Computed properties of Au2In2SeS3 (Cm)

This crystal was modelled from AuGaSe2 (I-42m) by replacing 75% of the Se by S in an ordered pattern, then replacing Ga by In.

How was it computed?
We optimised the atoms and lattice with plane-wave HSE06 in our DFT code, keeping the symmetry. We then ran SCAN (GPAW) on the result. For comparison we relaxed it with r2SCAN (our DFT code).

Computing times, on virtual CPUs of a shared AMD EPYC server
Method | k-points | One run
HSE06 (our DFT code) | 4×4×4 | 97 s on 2 CPUs
r2SCAN (our DFT code) | 5×5×5 | 1.7 min on 1 CPU
SCAN (GPAW) | 5×5×5 | not given
TASK (GPAW) | 5×5×5 | not given
DD-PBE0 (VASP) | 3×3×3 | not given
One run is the wall time to compute the 8-atom cell from scratch, at fixed geometry with those k-points, plus any analysis of its bands, orbitals and charges, which differs between methods. One run of DD-PBE0 (VASP) leaves out the run for its permittivity. Semilocal runs correct the energies, forces and stresses of HSE06 (our DFT code) for a coarse k-mesh, and a single run's time leaves them out.

The formation energy's elemental references include the S8 molecule.

What does the calculation predict?
Property | Method and value
Band gap (eV) | HSE06 gives 2.85, r2SCAN gives 2.15, SCAN gives 2.21
Formation energy (eV/atom) | HSE06 gives −0.460, r2SCAN gives −0.496
Volume per atom (Å³) | HSE06 gives 27.71, r2SCAN gives 26.88
Harmonic-mean electron mass (m_e) | r2SCAN gives 0.586
Harmonic-mean hole mass (m_e) | r2SCAN gives 0.93
Highest TO phonon at Γ (cm⁻¹) | HSE06 gives 342, r2SCAN gives 339

In HSE06 the gap is indirect. TASK in the program GPAW disagrees on the harmonic-mean electron mass, giving 0.786 m_e. The machine-learned potential PET-MAD-S 1.6+D3(BJ) has no result, as it relaxes the parent to another structure.

What is known of its stability?
At 0 K, HSE06 finds no imaginary vibration at the zone centre.

Where are the atoms?
data_Au2In2SeS3
_symmetry_space_group_name_H-M 'Cm'
_symmetry_Int_Tables_number 8
_cell_length_a 8.079
_cell_length_b 8.113
_cell_length_c 7.828
_cell_angle_alpha 90
_cell_angle_beta 120.2
_cell_angle_gamma 90
loop_
_atom_site_label
_atom_site_fract_x
_atom_site_fract_y
_atom_site_fract_z
In1 0.4981 0.251 0.4963
S1 0.1391 0.2821 0.2732
S2 0.1419 0 0.7161
Se1 0.5764 0 0.7414
Au1 0.8914 0 0.7781
Au2 0.116 0 0.2254